Relaxed structures: SrPd2Ga3

One point defect at a time was put into SrPd2Ga3: Ga vacancy; Sr vacancy. The perfect cell has 36 atoms. Its lattice was held, and the atoms relaxed.

A neutral Ga vacancy in SrPd2Ga3 (P6/mmm), 36-atom cell, relaxed in r2SCAN:
{"group": "C2/m", "cell": {"a": 16.572, "b": 9.568, "c": 10.097, "beta": 123.17}, "sites": [["Ga", "2b", 0, 0.5, 0], ["Ga", "4e", 0.25, 0.25, 0], ["Ga", "4f", 0.25, 0.25, 0.5], ["Ga", "4i", 0.1627, 0, 0.9924], ["Ga", "4i", 0.1684, 0.5, 0.5011], ["Ga", "8j", 0.0823, 0.2499, 0.5013], ["Ga", "8j", 0.0826, 0.248, 0.0008], ["Pd", "8j", 0.0821, 0.1751, 0.7466], ["Pd", "8j", 0.0823, 0.3331, 0.251], ["Pd", "8j", 0.25, 0.3334, 0.7524], ["Sr", "4i", 0.0826, 0, 0.2525], ["Sr", "4i", 0.085, 0.5, 0.7545], ["Sr", "4i", 0.2481, 0, 0.7486]]}

A neutral Ga vacancy in SrPd2Ga3 (P6/mmm), 36-atom cell, relaxed in PBEsol:
{"group": "C2/m", "cell": {"a": 16.473, "b": 9.51, "c": 10.02, "beta": 123.23}, "sites": [["Ga", "2b", 0, 0.5, 0], ["Ga", "4e", 0.25, 0.25, 0], ["Ga", "4f", 0.25, 0.25, 0.5], ["Ga", "4i", 0.1632, 0, 0.9936], ["Ga", "4i", 0.1686, 0.5, 0.501], ["Ga", "8j", 0.0821, 0.2463, 0.5012], ["Ga", "8j", 0.0828, 0.2485, 0.001], ["Pd", "8j", 0.0822, 0.333, 0.2516], ["Pd", "8j", 0.0824, 0.1728, 0.7475], ["Pd", "8j", 0.2495, 0.3336, 0.7515], ["Sr", "4i", 0.0826, 0, 0.2514], ["Sr", "4i", 0.0847, 0.5, 0.7538], ["Sr", "4i", 0.249, 0, 0.7498]]}

A neutral Sr vacancy in SrPd2Ga3 (P6/mmm), 36-atom cell, relaxed in r2SCAN:
{"group": "R-3m", "cell": {"a": 9.568, "c": 25.356}, "sites": [["Ga", "18h", 0.0003, 0.5001, 0.9187], ["Ga", "18h", 0.0042, 0.5021, 0.4163], ["Ga", "18h", 0.0046, 0.5023, 0.2503], ["Pd", "18f", 0, 0.3191, 0], ["Pd", "18g", 0, 0.3346, 0.5], ["Sr", "3b", 0, 0, 0.5], ["Sr", "6c", 0, 0, 0.1645], ["Sr", "6c", 0, 0, 0.3333]]}

A neutral Sr vacancy in SrPd2Ga3 (P6/mmm), 36-atom cell, relaxed in PBEsol:
{"group": "R-3m", "cell": {"a": 9.51, "c": 25.144}, "sites": [["Ga", "18h", 0.0003, 0.5002, 0.9186], ["Ga", "18h", 0.0047, 0.5023, 0.2503], ["Ga", "18h", 0.0048, 0.5024, 0.4163], ["Pd", "18f", 0, 0.3205, 0], ["Pd", "18g", 0, 0.3343, 0.5], ["Sr", "3b", 0, 0, 0.5], ["Sr", "6c", 0, 0, 0.1648], ["Sr", "6c", 0, 0, 0.3333]]}
